Relaxed structures: AuIn4

Films of AuIn4 with (110) faces were cut to different thicknesses. Each has the bulk's composition, and bare surfaces. The in-plane lattice was held at the bulk's, and all atoms relaxed.

AuIn4 (Ccce), relaxed in r2SCAN (VASP):
{"group": "Ccce", "origin": 2, "cell": {"a": 6.429, "b": 12.069, "c": 6.424}, "sites": [["Au", "4b", 0, 0.25, 0.75], ["In", "16i", 0.1751, 0.1176, 0.075]]}

The (110) surface of AuIn4 (Ccce), 5.6 Å film, relaxed in r2SCAN (VASP):
10
Lattice="6.4276 0 0 0 6.8373 0 0 0 18.0547" pbc="T T F"
In 4.799 2.506 7.413
In 1.348 3.845 7.353
In 5.939 6.455 7.352
In 2.5 0.56 7.901
Au 3.691 4.971 8.329
Au 5.951 3.833 9.726
In 0.713 1.407 10.154
In 4.843 6.299 10.642
In 3.702 2.349 10.702
In 1.865 4.959 10.701

The (110) surface of AuIn4 (Ccce), 8.5 Å film, relaxed in r2SCAN (VASP):
15
Lattice="6.4276 0 0 0 6.8373 0 0 0 20.8788" pbc="T T F"
In 2.123 1.391 6.948
In 5.472 1.206 7.15
In 5.328 4.188 7.713
Au 3.561 6.287 8.373
In 2.176 3.801 8.683
In 0.688 6.357 9.16
In 4.184 1.835 9.936
Au 6.369 3.619 10.439
In 4.184 5.402 10.943
In 0.688 0.88 11.719
In 2.176 3.436 12.196
Au 3.561 0.951 12.506
In 5.328 3.05 13.166
In 5.472 6.032 13.729
In 2.123 5.846 13.931

The (110) surface of AuIn4 (Ccce), 8.5 Å film, relaxed in PBEsol (VASP):
15
Lattice="6.3811 0 0 0 6.7197 0 0 0 20.8788" pbc="T T F"
In 2.106 1.366 6.925
In 5.428 1.165 7.154
In 5.292 4.103 7.736
Au 3.514 6.166 8.364
In 2.164 3.702 8.703
In 0.684 6.259 9.163
In 4.17 1.779 9.947
Au 6.329 3.556 10.439
In 4.17 5.334 10.932
In 0.684 0.854 11.716
In 2.164 3.411 12.176
Au 3.514 0.947 12.515
In 5.292 3.01 13.143
In 5.428 5.948 13.725
In 2.106 5.747 13.954

The (110) surface of AuIn4 (Ccce), 11.3 Å film, relaxed in r2SCAN (VASP):
20
Lattice="6.4276 0 0 0 6.8373 0 0 0 23.7029" pbc="T T F"
In 1.869 0.38 6.661
In 5.317 0.181 7.492
In 5.253 3.176 7.83
Au 3.321 5.14 7.827
In 1.962 2.767 8.551
In 1.094 5.855 9.406
In 4.242 1.679 10.518
Au 6.37 3.524 10.506
In 4.319 5.496 10.486
In 1.207 1.161 11.484
In 2.007 4.51 12.219
In 5.322 0.175 13.217
Au 3.271 2.146 13.197
In 5.4 3.991 13.185
In 2.119 6.653 14.297
In 1.252 2.904 15.152
Au 6.321 0.531 15.876
In 4.388 2.495 15.873
In 4.325 5.489 16.211
In 1.344 5.291 17.042

The (110) surface of AuIn4 (Ccce), 11.3 Å film, relaxed in PBEsol (VASP):
20
Lattice="6.3811 0 0 0 6.7197 0 0 0 23.7029" pbc="T T F"
In 1.806 0.451 6.664
In 5.22 0.306 7.552
In 5.284 3.276 7.834
Au 3.259 5.118 7.816
In 1.993 2.743 8.605
In 1.046 5.825 9.386
In 4.213 1.69 10.526
Au 6.344 3.489 10.516
In 4.276 5.417 10.468
In 1.174 1.133 11.521
In 2.017 4.44 12.182
In 5.296 0.156 13.235
Au 3.228 2.084 13.187
In 5.358 3.883 13.177
In 2.145 6.468 14.317
In 1.198 2.83 15.097
Au 6.313 0.455 15.887
In 4.287 2.297 15.869
In 4.351 5.267 16.151
In 1.384 5.122 17.039
